Relaxed structures: Sn3GeO8

One point defect at a time was put into Sn3GeO8: O vacancy (site 1 of 3); Sn vacancy (site 1 of 2); Ge-on-Sn antisite (site 2 of 2). The perfect cell has 24 atoms. Its lattice was held, and the atoms relaxed.

A neutral O vacancy (site 1 of 3) in Sn3GeO8 (Immm), 24-atom cell, relaxed in PBE (Quantum ESPRESSO):
23
Lattice="6.3243 0 0 0 0 -6.7155 0 6.732 0" pbc="T T T"
Sn 1.53 0 -6.597
Sn 4.795 0 -6.597
O 3.162 0 -5.326
O 0 3.366 -4.709
O 3.162 3.366 -4.731
O 1.441 1.245 -3.434
O 4.883 1.245 -3.434
Sn 1.575 3.366 -3.393
Sn 4.75 3.366 -3.393
O 1.441 5.487 -3.434
O 4.883 5.487 -3.434
Sn 3.162 0 -3.286
Ge 0 0 -3.165
O 0 3.366 -2.072
O 3.162 3.366 -2.045
O 0 0 -1.375
O 3.162 0 -1.248
O 1.692 2.118 -0.019
O 4.633 2.118 -0.019
Sn 0 3.366 -0.034
Ge 3.162 3.366 -0.013
O 1.692 4.614 -0.019
O 4.633 4.614 -0.019

A neutral Sn vacancy (site 1 of 2) in Sn3GeO8 (Immm), 24-atom cell, spin-polarized, relaxed in PBE (Quantum ESPRESSO):
23
Lattice="6.3243 0 0 0 0 -6.7155 0 6.732 0" pbc="T T T"
O 4.522 2.197 -6.692
Ge 3.05 3.365 -6.689
Sn 6.265 3.408 -6.683
O 4.517 4.542 -6.659
O 1.601 2.129 -6.646
O 3.236 6.726 -5.553
O 0.237 6.538 -5.083
O 3.118 3.355 -4.672
O 6.294 3.344 -4.645
Sn 3.239 6.709 -3.559
O 4.899 1.252 -3.411
O 1.497 5.457 -3.4
O 1.533 1.256 -3.291
Sn 1.549 3.353 -3.327
Sn 4.712 3.351 -3.321
O 4.854 5.449 -3.272
Ge 0.004 6.728 -3.16
O 3.112 3.4 -1.973
O 6.295 3.352 -2.007
O 3.005 0.286 -1.532
O 0.033 6.724 -1.335
Sn 1.593 0.017 -0.027
O 1.641 4.636 -0.003

A neutral Ge-on-Sn antisite (site 2 of 2) in Sn3GeO8 (Immm), 24-atom cell, relaxed in PBE (Quantum ESPRESSO):
{"group": "Pmmm", "cell": {"a": 6.324, "b": 6.715, "c": 6.732}, "sites": [["Ge", "1c", 0, 0, 0.5], ["Ge", "1d", 0.5, 0, 0.5], ["Ge", "1e", 0, 0.5, 0], ["O", "2m", 0, 0.2044, 0], ["O", "2n", 0, 0.2914, 0.5], ["O", "2o", 0.5, 0.1944, 0], ["O", "2p", 0.5, 0.2975, 0.5], ["O", "4w", 0.2509, 0, 0.319], ["O", "4x", 0.2328, 0.5, 0.1868], ["Sn", "1f", 0.5, 0.5, 0], ["Sn", "2i", 0.2471, 0, 0], ["Sn", "2l", 0.2462, 0.5, 0.5]]}
